Relaxed structures: CaNi2Ge2

In CaNi2Ge2, every Ni atom was replaced by Co or Pd. Each began in the structure of CaNi2Ge2, and the atoms and the lattice relaxed within its symmetry.

CaCo2Ge2 (I4/mmm), relaxed in PBE (CP2K):
{"group": "I4/mmm", "cell": {"a": 3.986, "c": 10.404}, "sites": [["Ca", "2a", 0, 0, 0], ["Co", "4d", 0, 0.5, 0.25], ["Ge", "4e", 0, 0, 0.3686]]}

CaPd2Ge2 (I4/mmm), relaxed in PBEsol (VASP):
{"group": "I4/mmm", "cell": {"a": 4.254, "c": 10.158}, "sites": [["Ca", "2a", 0, 0, 0], ["Ge", "4e", 0, 0, 0.3772], ["Pd", "4d", 0, 0.5, 0.25]]}

CaPd2Ge2 (I4/mmm), held on the lattice of CaNi2Ge2, relaxed in PBEsol (VASP):
{"group": "I4/mmm", "cell": {"a": 4.029, "c": 9.919}, "sites": [["Ca", "2a", 0, 0, 0], ["Ge", "4e", 0, 0, 0.3834], ["Pd", "4d", 0, 0.5, 0.25]]}

CaPd2Ge2 (I4/mmm), held on the lattice of CaNi2Ge2, relaxed in PBE (CP2K):
{"group": "I4/mmm", "cell": {"a": 4.113, "c": 10.076}, "sites": [["Ca", "2a", 0, 0, 0], ["Ge", "4e", 0, 0, 0.383], ["Pd", "4d", 0, 0.5, 0.25]]}
